Crystal record: Ba3ScRu2O9 (P-3m1)

This crystal was derived from Ba3ScFe2O9 (P-3m1) by replacing Fe by Mn, then replacing Mn by Ru.

How was it computed?
Structure relaxed by r2SCAN in the program VASP. Also run on that structure: the hybrid HSE06 (VASP). Relaxed separately: PBEsol (VASP).

Computing times, on virtual CPUs of a shared Intel Xeon server
Method | k-points | One run
r2SCAN (VASP) | 6×6×4 | not given
r2SCAN (GPAW) | 6×6×4 | 9.9 min on 8 CPUs
PBEsol (VASP) | 6×6×4 | not given
TM (VASP) | 6×6×4 | not given
HSE06 (VASP) | 4×4×3 | not given
PBEsol+DMFT (w2dynamics) | 8×8×6 | not given
One run is the wall time to compute the 15-atom cell from scratch, at fixed geometry with those k-points, plus any analysis of its bands, orbitals and charges, which differs between methods. DMFT's k-points and times are for primitive cells, which can have fewer atoms, and one run covers its bands and all the iterations of its loop.

r2SCAN tends to overstate a metal's moments. The density of states is a broadened average over interpolated bands, and can be 20% or more from the value at the Fermi level itself. Bulk Ba3ScRu2O9 was computed with one antiparallel order, which can lower its symmetry. At its relaxed geometry under PBEsol, the parallel order ends about 50 meV per magnetic atom higher, and no other order was tried. That test may not hold for r2SCAN, which finds much larger moments.

Where are the atoms?
The crystal is trigonal (P-3m1). Its primitive cell in extended XYZ format, in Å:
15
Lattice="5.724 0 0 -2.862 4.9571 0 0 0 7.0312" pbc="T T T"
O 2.862 0 0
O 4.293 2.479 0
O 1.431 2.479 0
O -1.38 4.102 4.738
O 4.242 0.855 2.293
O 0 1.711 4.738
O 2.862 3.246 2.293
O 1.38 4.102 4.738
O 1.482 0.855 2.293
Sc 0 0 3.516
Ru 0 3.305 5.863
Ru 2.862 1.652 1.169
Ba 0 0 7.031
Ba 0 3.305 2.324
Ba 2.862 1.652 4.707

What is known of its stability?
At 0 K, the machine-learned potential MACE-MPA-0 finds no imaginary vibration in a supercell of 60 atoms.

What does the calculation predict?
Property | Method and value
Formation energy (eV/atom) | r2SCAN gives −2.552, PBEsol gives −2.391
Spin moment per atom (μB) | r2SCAN gives 0.00, HSE06 gives 0.06, PBEsol gives 0.00
Volume per atom (Å³) | r2SCAN gives 13.30, PBEsol gives 12.92
Density of states within 0.4 eV of E_F (states/eV per atom) | r2SCAN gives 0.47, PBEsol gives 0.53

It has no band gap in r2SCAN, and the states at the Fermi level are mainly Ru d and O p. Dynamical mean-field theory (PBEsol+DMFT in w2dynamics; U = 4.8 eV and J = 0.62 eV on Ru d; a static U of 8 eV on O p) describes the paramagnet at 600 K. Such results depend on U and J, and some true Mott insulators stay metals. The paramagnet is a bad metal, in which d electrons of Ru scatter too strongly to form quasiparticles, so it has no mass enhancement. It has unscreened d moments of up to 1.8 μB.